Relaxed structures: BaMg2S3

In BaMg2S3, every Mg atom was replaced by Ca or Sr. Each began in the structure of BaMg2S3, and the atoms and the lattice relaxed within its symmetry.

BaMg2S3 (Immm), relaxed in PBEsol (VASP):
{"group": "Immm", "cell": {"a": 4.039, "b": 5.164, "c": 12.951}, "sites": [["Ba", "2a", 0, 0, 0], ["Mg", "4i", 0, 0, 0.3099], ["S", "2c", 0, 0, 0.5], ["S", "4j", 0, 0.5, 0.3033]]}

BaCa2S3 (Immm), unstable to distortion according to a learned potential, relaxed in PBEsol (VASP):
{"group": "Immm", "cell": {"a": 4.114, "b": 5.469, "c": 14.161}, "sites": [["Ba", "2a", 0, 0, 0], ["Ca", "4i", 0, 0, 0.3111], ["S", "2c", 0, 0, 0.5], ["S", "4j", 0, 0.5, 0.3178]]}

BaSr2S3 (Immm), unstable to distortion according to a learned potential, relaxed in PBEsol (VASP):
{"group": "Immm", "cell": {"a": 4.191, "b": 5.763, "c": 14.803}, "sites": [["Ba", "2a", 0, 0, 0], ["S", "2c", 0, 0, 0.5], ["S", "4j", 0, 0.5, 0.3251], ["Sr", "4i", 0, 0, 0.3117]]}
